Relaxed structures: TiWC

Films of TiWC with (11-20) faces were cut to different thicknesses. Each has the bulk's composition, and bare surfaces. The in-plane lattice was held at the bulk's, and all atoms relaxed.

The (11-20) surface of TiWC (P3m1), 4.5 Å film, relaxed in PBE (VASP):
9
Lattice="4.8334 0 0 0 5.2128 0 0 0 16.0085" pbc="T T F"
Ti 3.635 0.98 6.539
C 0.04 2.612 6.486
W 1.242 4.211 6.776
C 4.715 0.069 8.004
W 1.211 1.701 8.004
Ti 3.576 3.477 8.004
W 1.242 4.211 9.232
Ti 3.635 0.98 9.469
C 0.04 2.612 9.522

The (11-20) surface of TiWC (P3m1), 6.0 Å film, relaxed in PBE (VASP):
12
Lattice="4.8334 0 0 0 5.2128 0 0 0 17.5128" pbc="T T F"
Ti 3.623 0.972 6.544
C 0.049 2.639 6.458
W 1.26 4.206 6.742
C 4.789 0.015 7.977
W 1.186 1.718 7.977
Ti 3.593 3.483 7.976
Ti 3.593 0.876 9.536
C 4.789 2.621 9.536
W 1.186 4.324 9.536
W 1.26 1.599 10.771
Ti 3.623 3.579 10.968
C 0.049 0.033 11.054

The (11-20) surface of TiWC (P3m1), 7.5 Å film, relaxed in PBE (VASP):
15
Lattice="4.8334 0 0 0 5.2128 0 0 0 19.0171" pbc="T T F"
Ti 3.666 0.951 6.529
C 0.056 2.638 6.497
W 1.244 4.245 6.713
C 4.787 0.016 7.98
W 1.219 1.712 7.974
Ti 3.559 3.486 7.957
Ti 3.624 0.873 9.509
C 4.807 2.597 9.509
W 1.174 4.32 9.509
C 4.787 0.016 11.037
W 1.219 1.712 11.043
Ti 3.559 3.486 11.06
W 1.244 4.245 12.304
Ti 3.666 0.951 12.488
C 0.056 2.638 12.52
